Crystal record: MgSc2Ge2 (P4/mbm)

The starting structure is a calculated one, made by putting other elements into a structure from the Materials Project or the Crystallography Open Database and relaxing it with the learned potential PET-OMat.

The geometry is from r2SCAN (our DFT code, 500 eV cutoff) under symmetry constraints. Single-point runs followed with the hybrid HSE06 (our DFT code). Values from PBEsol (our DFT code) and the machine-learned potential PET-OMat-S follow a separate relaxation.

Computing times, on virtual CPUs of a shared AMD EPYC server
Method | k-points | One run
r2SCAN (our DFT code) | 5×5×8 | 60 s on 1 CPU
r2SCAN (VASP) | 5×5×8 | not given
PBEsol (our DFT code) | 5×5×8 | 32 s on 1 CPU
r2SCAN+D3(BJ)-ATM (our DFT code) | 5×5×8 | 31 s on 1 CPU
HSE06 (our DFT code) | 5×5×8 | 79 s on 6 CPUs
PET-OMat-S | n/a | under 1 s on 1 CPU
One run is the wall time to compute the 10-atom cell from scratch, at fixed geometry with those k-points, plus any analysis of its bands, orbitals and charges, which differs between methods.

HSE06 tends to make a metal's bands too wide and its moments too large, so a GGA is often nearer to measurement. The density of states is a broadened average over interpolated bands, and can be 20% or more from the value at the Fermi level itself.

Formation energy (eV/atom): r2SCAN gives −0.786, PBEsol gives −0.763, PET-OMat-S gives −0.704
Volume per atom (Å³): r2SCAN gives 19.29, PBEsol gives 18.86, PET-OMat-S gives 19.53
Bulk modulus (GPa): PBEsol gives 86, PET-OMat-S gives 83
Density of states at E_F (states/eV per atom): r2SCAN gives 0.28, HSE06 gives 0.22, PBEsol gives 0.34
Shear modulus (GPa): PBEsol gives 66, PET-OMat-S gives 54
Debye temperature from elasticity (K): PBEsol gives 469, PET-OMat-S gives 429
Highest phonon at Γ (cm⁻¹): PBEsol gives 296, PET-OMat-S gives 287

It has no band gap in r2SCAN, and the states at the Fermi level are mainly Sc d. It has none in HSE06 either.

At 0 K, PBEsol finds no imaginary vibration at the zone centre.

data_MgSc2Ge2
_symmetry_space_group_name_H-M 'P4/mbm'
_symmetry_Int_Tables_number 127
_cell_length_a 6.968
_cell_length_b 6.968
_cell_length_c 3.974
_cell_angle_alpha 90
_cell_angle_beta 90
_cell_angle_gamma 90
loop_
_atom_site_label
_atom_site_fract_x
_atom_site_fract_y
_atom_site_fract_z
Mg1 0 0 0.5
Sc1 0.3233 0.1767 0
Ge1 0.1254 0.3746 0.5